Relaxed structures: CuP2SbSe6

Biaxial strain was applied to CuP2SbSe6 in the (11-20) plane. Positive strain is tensile. The atoms and the rest of the lattice relaxed, so that the only stress is the imposed one.

CuP2SbSe6 (P-31c), unstable to distortion according to a learned potential, relaxed in PBE+D3(BJ) (VASP):
{"group": "P-31c", "cell": {"a": 6.47, "c": 12.881}, "sites": [["Cu", "2a", 0, 0, 0.25], ["P", "4f", "1/3", "2/3", 0.1624], ["Sb", "2d", "1/3", "2/3", 0.75], ["Se", "12i", 0.0203, 0.3219, 0.3834]]}

CuP2SbSe6 (P-31c), -0.8% biaxial strain in the (11-20) plane, relaxed in PBE+D3(BJ) (VASP):
{"group": "C2/c", "cell": {"a": 6.507, "b": 11.117, "c": 12.782, "beta": 90.5}, "sites": [["Cu", "4e", 0, 0.001, 0.25], ["P", "8f", 0.0007, 0.3335, 0.8381], ["Sb", "4e", 0, 0.3327, 0.25], ["Se", "8f", 0.1398, 0.16, 0.6161], ["Se", "8f", 0.1718, 0.1508, 0.115], ["Se", "8f", 0.1875, 0.4906, 0.6162]]}

CuP2SbSe6 (P-31c), +0.8% biaxial strain in the (11-20) plane, relaxed in PBE+D3(BJ) (VASP):
{"group": "C2/c", "cell": {"a": 6.435, "b": 11.297, "c": 12.988, "beta": 90.46}, "sites": [["Cu", "4e", 0, 0.0011, 0.75], ["P", "8f", 0.0008, 0.3334, 0.3369], ["Sb", "4e", 0, 0.3338, 0.75], ["Se", "8f", 0.1414, 0.162, 0.3826], ["Se", "8f", 0.1707, 0.1508, 0.882], ["Se", "8f", 0.189, 0.4894, 0.3826]]}

CuP2SbSe6 (P-31c), +1.6% biaxial strain in the (11-20) plane, relaxed in PBE+D3(BJ) (VASP):
{"group": "C2/c", "cell": {"a": 6.403, "b": 11.386, "c": 13.092, "beta": 90.91}, "sites": [["Cu", "4e", 0, 0.0046, 0.75], ["P", "8f", 0.0019, 0.3332, 0.3363], ["Sb", "4e", 0, 0.3344, 0.75], ["Se", "8f", 0.1422, 0.1629, 0.3818], ["Se", "8f", 0.1706, 0.151, 0.8808], ["Se", "8f", 0.1898, 0.489, 0.3817]]}

CuP2SbSe6 (P-31c), +1.6% biaxial strain in the (11-20) plane, other dimensions held, relaxed in PBE+D3(BJ) (VASP):
{"group": "C2/c", "cell": {"a": 6.47, "b": 11.386, "c": 13.091, "beta": 90.0}, "sites": [["Cu", "4e", 0, 0.0663, 0.75], ["P", "8f", 0.0092, 0.3295, 0.3362], ["Sb", "4e", 0, 0.3365, 0.75], ["Se", "8f", 0.1459, 0.1621, 0.384], ["Se", "8f", 0.1855, 0.1581, 0.8915], ["Se", "8f", 0.2011, 0.4878, 0.3723]]}
